Magnetic moments of ZrCr6Ga6 (Immm)

The starting structure is that of ZrFe6Ga6 (Immm), with Fe replaced by Cr.

Method
VASP relaxed the atoms and the lattice in PBE, with PBE PAW potentials (Cr_pv, Ga_d, Zr_sv), a 520 eV cutoff, Gaussian smearing of 0.1 eV and 6×6×6 k-points along the computed cell's own vectors. The spins are collinear and spin–orbit coupling is left out, so no moment has an orbital part. An atom's moment is the part within a sphere round it, so the atoms' moments needn't add up to the cell's.

Computing times, on virtual CPUs of a shared server
Method | k-points | Work | Runs | Total CPU time
PBE (VASP) | 6×6×6 | 1 cell of 13 atoms, relaxed | 6 | 7 h
A total includes any relaxation, mostly from another method's geometry, and further runs for band edges, spin states, other properties or references, whose cells and meshes can differ.

The PBE formation energy is against the pure elements, each relaxed by the same method, and has no fitted corrections. In a test on known compounds, such values lay typically 0.05 eV per atom from measured enthalpies, and over 0.18 in one case of ten. It doesn't show whether the crystal is stable against other compounds.

Structure
The crystal is orthorhombic, Immm (No. 71), with a = 5.027 Å, b = 8.608 Å, c = 8.643 Å. These and the sites are of the conventional cell, and the computed one has 13 atoms.

Element | Site | Position | Spin moment in PBE (μB)
Cr | 4j | 1/2, 0, 0.2448 | −0.03
Cr | 8k | 1/4, 1/4, 1/4 | 0.02
Ga | 4i | 0, 0, 0.3206 | 0.00
Ga | 4g | 0, 0.3410, 0 | 0.00
Ga | 4h | 1/2, 0.1765, 0 | 0.00
Zr | 2a | 0, 0, 0 | 0.00

Results
Net spin moment of the 13-atom cell: PBE gives 0.01 μB
Formation energy: PBE gives −0.124 eV/atom
Volume: PBE gives 14.38 Å³ per atom

In PBE the state given has no atom with a moment of 0.1 μB or more, and no gap or one of under 0.1 eV. Its spins started with sizes of 3 μB on Cr. The crystal was first relaxed from a start with parallel spins, and two other patterns of signs were then tried at that geometry. Both ended with much the same moments as the first. An order that wasn't tried may lie lower. The relaxation kept the symmetry of the atoms and their starting spins. Any distortions of under 0.02 Å were then averaged out.